Relaxed structures: LaNiIn2

In LaNiIn2, every Ni atom was replaced by Fe, Co or Pd. Each began in the structure of LaNiIn2, and the atoms and the lattice relaxed within its symmetry.

LaNiIn2 (Cmmm), unstable to distortion according to a learned potential, relaxed in revPBE (SIESTA):
{"group": "Cmmm", "cell": {"a": 4.626, "b": 19.129, "c": 4.506}, "sites": [["In", "2b", 0, 0.5, 0], ["In", "2d", 0, 0, 0.5], ["In", "4j", 0, 0.2949, 0.5], ["La", "4i", 0, 0.14, 0], ["Ni", "4j", 0, 0.4286, 0.5]]}

LaFeIn2 (Cmmm), spin-polarized, relaxed in revPBE (SIESTA):
{"group": "Cmmm", "cell": {"a": 4.707, "b": 19.079, "c": 4.65}, "sites": [["Fe", "4j", 0, 0.4323, 0.5], ["In", "2b", 0, 0.5, 0], ["In", "2d", 0, 0, 0.5], ["In", "4j", 0, 0.2942, 0.5], ["La", "4i", 0, 0.1419, 0]]}

LaPdIn2 (Cmmm), unstable to distortion according to a learned potential, relaxed in revPBE (SIESTA):
{"group": "Cmmm", "cell": {"a": 4.675, "b": 21.971, "c": 4.086}, "sites": [["In", "2b", 0, 0.5, 0], ["In", "2d", 0, 0, 0.5], ["In", "4j", 0, 0.2867, 0.5], ["La", "4i", 0, 0.1355, 0], ["Pd", "4j", 0, 0.4106, 0.5]]}

LaPdIn2 (Cmmm), held on the lattice of LaNiIn2, relaxed in PBEsol (VASP):
{"group": "Cmmm", "cell": {"a": 4.506, "b": 18.638, "c": 4.394}, "sites": [["In", "2b", 0, 0.5, 0], ["In", "2d", 0, 0, 0.5], ["In", "4j", 0, 0.2881, 0.5], ["La", "4i", 0, 0.1413, 0], ["Pd", "4j", 0, 0.4231, 0.5]]}

LaPdIn2 (Cmmm), held on the lattice of LaNiIn2, relaxed in revPBE (SIESTA):
{"group": "Cmmm", "cell": {"a": 4.626, "b": 19.125, "c": 4.507}, "sites": [["In", "2b", 0, 0.5, 0], ["In", "2d", 0, 0, 0.5], ["In", "4j", 0, 0.2883, 0.5], ["La", "4i", 0, 0.1415, 0], ["Pd", "4j", 0, 0.4227, 0.5]]}
